Relaxed structures: V2CoGa

In V2CoGa, one Co atom in 8 was replaced by Al or Ru. All runs used one cell of 32 atoms, in which the atoms and the lattice relaxed.

V2CoGa (P4/mmm), relaxed in r2SCAN:
{"group": "P4/mmm", "cell": {"a": 3.56, "c": 3.922}, "sites": [["Co", "1a", 0, 0, 0], ["Ga", "1c", 0.5, 0.5, 0], ["V", "2e", 0, 0.5, 0.5]]}

V2CoGa (P4/mmm), relaxed in PBEsol:
{"group": "P4/mmm", "cell": {"a": 3.519, "c": 3.946}, "sites": [["Co", "1a", 0, 0, 0], ["Ga", "1c", 0.5, 0.5, 0], ["V", "2e", 0, 0.5, 0.5]]}

Al substituting for Co in V2CoGa (P4/mmm), 1 in 8, spin-polarized, relaxed in r2SCAN:
{"group": "I4/mmm", "cell": {"a": 10.274, "c": 7.806}, "sites": [["Al", "2a", 0, 0, 0], ["Co", "2b", 0, 0, 0.5], ["Co", "4c", 0, 0.5, 0], ["Co", "8h", 0.2491, 0.2491, 0], ["Ga", "8i", 0, 0.2545, 0], ["Ga", "8j", 0, 0.2513, 0.5], ["V", "16k", 0.1245, 0.3755, 0.25], ["V", "16m", 0.1267, 0.1267, 0.253]]}

Al substituting for Co in V2CoGa (P4/mmm), 1 in 8, spin-polarized, relaxed in PBEsol:
{"group": "I4/mmm", "cell": {"a": 10.022, "c": 7.898}, "sites": [["Al", "2a", 0, 0, 0], ["Co", "2b", 0, 0, 0.5], ["Co", "4c", 0, 0.5, 0], ["Co", "8h", 0.2496, 0.2496, 0.5], ["Ga", "8i", 0, 0.2569, 0], ["Ga", "8j", 0, 0.2503, 0.5], ["V", "16k", 0.1241, 0.3759, 0.25], ["V", "16m", 0.1273, 0.1273, 0.2511]]}

Ru substituting for Co in V2CoGa (P4/mmm), 1 in 8, spin-polarized, relaxed in r2SCAN:
{"group": "I4/mmm", "cell": {"a": 10.259, "c": 7.801}, "sites": [["Co", "2b", 0, 0, 0.5], ["Co", "4c", 0, 0.5, 0], ["Co", "8h", 0.2498, 0.2498, 0], ["Ga", "8i", 0, 0.2521, 0], ["Ga", "8j", 0, 0.2509, 0.5], ["Ru", "2a", 0, 0, 0], ["V", "16k", 0.125, 0.375, 0.25], ["V", "16m", 0.1257, 0.1257, 0.2521]]}

Ru substituting for Co in V2CoGa (P4/mmm), 1 in 8, spin-polarized, relaxed in PBEsol:
{"group": "I4/mmm", "cell": {"a": 10.008, "c": 7.895}, "sites": [["Co", "2b", 0, 0, 0.5], ["Co", "4c", 0, 0.5, 0], ["Co", "8h", 0.25, 0.25, 0], ["Ga", "8i", 0, 0.2554, 0], ["Ga", "8j", 0, 0.2502, 0.5], ["Ru", "2a", 0, 0, 0], ["V", "16k", 0.1243, 0.3757, 0.25], ["V", "16m", 0.126, 0.126, 0.2512]]}
